Computed properties of Mg7ZnS6SeTe (Cm)

Mg7ZnS6SeTe was built from Zn8S6SeTe (Cm; itself made from ZnS by substitution) by replacing 87.5% of the Zn by Mg in an ordered pattern.

Structure relaxed by PBEsol in the program VASP. Relaxed separately: the machine-learned potential SevenNet-l3i5+D3(BJ).

Computing times, on virtual CPUs of a shared server
Method | k-points | One run
PBEsol (VASP) | 7×4×7 | 4.8 min on 4 CPUs
SevenNet-l3i5+D3(BJ) | n/a | 1.5 s on 1 CPU
One run is the wall time to compute the 16-atom cell from scratch, at fixed geometry with those k-points, plus any analysis of its bands, orbitals and charges, which differs between methods.

Spin-orbit coupling is left out of the properties listed below, though the crystal holds Te. The formation energy's elemental references include the S8 molecule.

Property | PBEsol | SevenNet-l3i5+D3(BJ)
Band gap (eV) | 1.50 | n/a
Formation energy (eV/atom) | −1.207 | −1.275
Volume per atom (Å³) | 23.66 | 23.46
Bulk modulus (GPa) | n/a | 56

In PBEsol the gap is direct; the valence edge is mainly Te p; the conduction edge is mainly S s and Zn s. Local-orbital PBE in the program CP2K has no result, as it failed a test of convergence.

At 0 K, SevenNet-l3i5+D3(BJ) finds no imaginary vibration in a supercell of 32 atoms. Its PBEsol energy of mixing from Zn8S6SeTe and Mg8S6SeTe in the Cm structure is +13 meV/atom.

data_Mg7ZnS6SeTe
_symmetry_space_group_name_H-M 'Cm'
_symmetry_Int_Tables_number 8
_cell_length_a 27.317
_cell_length_b 4.066
_cell_length_c 7.057
_cell_angle_alpha 90
_cell_angle_beta 104.96
_cell_angle_gamma 90
loop_
_atom_site_label
_atom_site_fract_x
_atom_site_fract_y
_atom_site_fract_z
S1 0.0333 0 0.369
S2 0.6583 0 0.656
S3 0.8973 0 0.9127
S4 0.2818 0 0.9478
S5 0.1594 0 0.1615
S6 0.405 0 0.3838
Mg1 0.1274 0 0.4596
Mg2 0.8805 0 0.5431
Mg3 0.7519 0 0.7579
Mg4 0.9894 0 0.0254
Mg5 0.6328 0 0.9665
Zn1 0.3703 0 0.0387
Mg6 0.2517 0 0.2443
Mg7 0.498 0 0.4687
Se1 0.7841 0 0.4509
Te1 0.5288 0 0.8641